Tetragonal V2FeNiSn2 from first principles

The starting structure is a calculated one from the Open Quantum Materials Database.

Our DFT code relaxed the cell in PBEsol, with our DFT code's soft PAW datasets, plane waves to 420 eV, Gaussian smearing of 0.02 eV. That geometry also served for the hybrid HSE06 (our DFT code). A copy was also relaxed with the machine-learned potential MACE-MPA-0.

Computing times, on virtual CPUs of a shared AMD EPYC server
Method | k-points | One run
PBEsol (our DFT code) | 7×7×7 | 98 s on 1 CPU
r2SCAN (our DFT code) | 7×7×7 | 78 s on 1 CPU
r2SCAN (VASP) | 7×7×7 | not given
HISS (our DFT code) | 4×4×4 | 2.2 min on 2 CPUs
HSE06 (our DFT code) | 4×4×4 | 1.8 min on 2 CPUs
HSE06 (VASP) | 4×4×4 | not given
MACE-MPA-0 | n/a | under 1 s on 1 CPU
PBEsol+DMFT (w2dynamics) | 6×6×6 | not given
One run is the wall time to compute the 12-atom cell from scratch, at fixed geometry with those k-points, plus any analysis of its bands, orbitals and charges, which differs between methods. DMFT's k-points and times are for primitive cells, which can have fewer atoms, and one run covers its bands and all the iterations of its loop.

The properties listed below are for a state with no moment on Fe or Ni.

The crystal is tetragonal (I-42d). Its primitive cell in POSCAR format:
V2FeNiSn2
1.0
-2.8795 -2.8795 5.7485
2.8795 2.8795 5.7485
-2.8795 2.8795 -5.7485
V Fe Ni Sn
4 2 2 4
Direct
0.125 0.6414 0.0164
0.3586 0.375 0.4836
0.625 0.1086 0.9836
0.8914 0.875 0.5164
0.25 0.75 0.5
0 0 0
0.75 0.25 0.5
0.5 0.5 0
0.125 0.1321 0.5071
0.8679 0.375 0.9929
0.625 0.6179 0.4929
0.3821 0.875 0.0071

At 0 K, PBEsol finds no imaginary vibration at the zone centre.

Property | Method and value
Band gap (eV) | PBEsol gives 0.41, HSE06 gives 0.72
Formation energy (eV/atom) | PBEsol gives −0.140, MACE-MPA-0 gives −0.027
Volume per atom (Å³) | PBEsol gives 15.89, MACE-MPA-0 gives 16.74
Bulk modulus (GPa) | PBEsol gives 160, MACE-MPA-0 gives 125
Harmonic-mean electron mass (m_e) | PBEsol gives 1.339

In PBEsol the gap is indirect; the valence edge is mainly Fe d and V d; the conduction edge is mainly V d and Ni d. PBEsol in the program GPAW has no result, as it didn't converge within the allowed steps. Dynamical mean-field theory (PBEsol+DMFT in w2dynamics; U = 6.6 eV and J = 0.82 eV on Fe d; U = 8.5 eV and J = 0.93 eV on Ni d; U = 4.9 eV and J = 0.64 eV on V d) describes the paramagnet at 600 K. Such results depend on U and J, and a gap is typically 0.6 eV off. The paramagnet is an insulator, whose states are 82% V and Fe and Ni d just below the gap and 94% just above. It has a gap of about 0.3 eV and no large unscreened d moment.